Relaxed structures: Fe4CoAl2

Hydrostatic pressure was applied to Fe4CoAl2. The atoms and the lattice relaxed at each pressure.

Fe4CoAl2 (R-3m), spin-polarized, relaxed in LDA (Quantum ESPRESSO):
{"group": "R-3m", "cell": {"a": 3.912, "c": 17.09}, "sites": [["Al", "6c", 0, 0, 0.2852], ["Co", "3a", 0, 0, 0], ["Fe", "6c", 0, 0, 0.1413], ["Fe", "6c", 0, 0, 0.4329]]}

Fe4CoAl2 (R-3m), spin-polarized, relaxed in r2SCAN (VASP) (doubtful):
{"group": "R-3m", "cell": {"a": 4.075, "c": 17.438}, "sites": [["Al", "6c", 0, 0, 0.2844], ["Co", "3a", 0, 0, 0], ["Fe", "6c", 0, 0, 0.1369], ["Fe", "6c", 0, 0, 0.434]]}

Fe4CoAl2 (R-3m), at 2 GPa, spin-polarized, relaxed in PBEsol (VASP):
{"group": "R-3m", "cell": {"a": 3.948, "c": 17.245}, "sites": [["Al", "6c", 0, 0, 0.2851], ["Co", "3a", 0, 0, 0], ["Fe", "6c", 0, 0, 0.1409], ["Fe", "6c", 0, 0, 0.4329]]}

Fe4CoAl2 (R-3m), at 2 GPa, spin-polarized, relaxed in LDA (Quantum ESPRESSO):
{"group": "R-3m", "cell": {"a": 3.901, "c": 17.035}, "sites": [["Al", "6c", 0, 0, 0.2853], ["Co", "3a", 0, 0, 0], ["Fe", "6c", 0, 0, 0.1413], ["Fe", "6c", 0, 0, 0.4328]]}

Fe4CoAl2 (R-3m), at 4 GPa, spin-polarized, relaxed in PBEsol (VASP):
{"group": "R-3m", "cell": {"a": 3.934, "c": 17.182}, "sites": [["Al", "6c", 0, 0, 0.2852], ["Co", "3a", 0, 0, 0], ["Fe", "6c", 0, 0, 0.141], ["Fe", "6c", 0, 0, 0.4328]]}

Fe4CoAl2 (R-3m), at 4 GPa, spin-polarized, relaxed in LDA (Quantum ESPRESSO):
{"group": "R-3m", "cell": {"a": 3.89, "c": 16.982}, "sites": [["Al", "6c", 0, 0, 0.2853], ["Co", "3a", 0, 0, 0], ["Fe", "6c", 0, 0, 0.1413], ["Fe", "6c", 0, 0, 0.4327]]}

Fe4CoAl2 (R-3m), at 6 GPa, spin-polarized, relaxed in PBEsol (VASP):
{"group": "R-3m", "cell": {"a": 3.922, "c": 17.122}, "sites": [["Al", "6c", 0, 0, 0.2852], ["Co", "3a", 0, 0, 0], ["Fe", "6c", 0, 0, 0.1411], ["Fe", "6c", 0, 0, 0.4327]]}

Fe4CoAl2 (R-3m), at 6 GPa, spin-polarized, relaxed in LDA (Quantum ESPRESSO):
{"group": "R-3m", "cell": {"a": 3.88, "c": 16.929}, "sites": [["Al", "6c", 0, 0, 0.2854], ["Co", "3a", 0, 0, 0], ["Fe", "6c", 0, 0, 0.1413], ["Fe", "6c", 0, 0, 0.4326]]}

Fe4CoAl2 (R-3m), at 6 GPa, spin-polarized, relaxed in r2SCAN (VASP) (doubtful):
{"group": "R-3m", "cell": {"a": 4.026, "c": 17.253}, "sites": [["Al", "6c", 0, 0, 0.2845], ["Co", "3a", 0, 0, 0], ["Fe", "6c", 0, 0, 0.1372], ["Fe", "6c", 0, 0, 0.4337]]}
